Crystal record: MoFe2Rh (I4/mmm)

MoFe2Rh was built from CrFe2Rh (I4/mmm) by replacing Cr by Mo.

Our DFT code relaxed the cell in PBEsol, with our DFT code's soft PAW datasets, plane waves to 420 eV, Gaussian smearing of 0.1 eV. That geometry also served for vdW-DF-cx+SOC (VASP) and LDA (VASP). A copy was also relaxed with the machine-learned potential MACE-MPA-0.

Computing times, on virtual CPUs of a shared AMD EPYC server
Method | k-points | One run
PBEsol (our DFT code) | 14×14×14 | 74 s on 1 CPU
vdW-DF-cx+SOC (VASP) | 14×14×14 | not given
LDA (VASP) | 14×14×14 | not given
r2SCAN (our DFT code) | 14×14×14 | 53 s on 1 CPU
MACE-MPA-0 | n/a | under 1 s on 1 CPU
PBEsol+DMFT (w2dynamics) | 18×18×18 | not given
One run is the wall time to compute the 4-atom cell from scratch, at fixed geometry with those k-points, plus any analysis of its bands, orbitals and charges, which differs between methods. DMFT's k-points and times are for primitive cells, which can have fewer atoms, and one run covers its bands and all the iterations of its loop.

The density of states is a broadened average over interpolated bands, and can be 20% or more from the value at the Fermi level itself. The spins were started parallel, and another order may lie lower.

data_MoFe2Rh
_symmetry_space_group_name_H-M 'I4/mmm'
_symmetry_Int_Tables_number 139
_cell_length_a 3.68
_cell_length_b 3.68
_cell_length_c 7.213
_cell_angle_alpha 90
_cell_angle_beta 90
_cell_angle_gamma 90
loop_
_atom_site_label
_atom_site_fract_x
_atom_site_fract_y
_atom_site_fract_z
Mo1 0 0 0
Fe1 0 0.5 0.25
Rh1 0 0 0.5

At 0 K, PBEsol finds no imaginary vibration at the zone centre.

Property | PBEsol | vdW-DF-cx+SOC | MACE-MPA-0 | LDA
Formation energy (eV/atom) | 0.020 | n/a | 0.045 | n/a
Spin moment per atom (μB) | 0.25 | 0.17 | n/a | 0.00
Volume per atom (Å³) | 12.21 | n/a | 13.06 | n/a
Bulk modulus (GPa) | 142 | n/a | 195 | n/a
Density of states at E_F (states/eV per atom) | 1.23 | 1.21 | n/a | 1.20
Shear modulus (GPa) | 137 | n/a | 85 | n/a

It has no band gap in PBEsol, and the states at the Fermi level are mainly Fe d. The hybrid HSE06 in our DFT code has no result, as its electronic state failed the program's own checks. Dynamical mean-field theory (PBEsol+DMFT in w2dynamics; U = 6.6 eV and J = 0.82 eV on Fe d; U = 3.2 eV and J = 0.53 eV on Mo d; U = 4.5 eV and J = 0.67 eV on Rh d) describes the paramagnet at 600 K. Such results depend on U and J. The paramagnet is a Fermi liquid. It has a mass enhancement of 1.7 and no large unscreened d moment.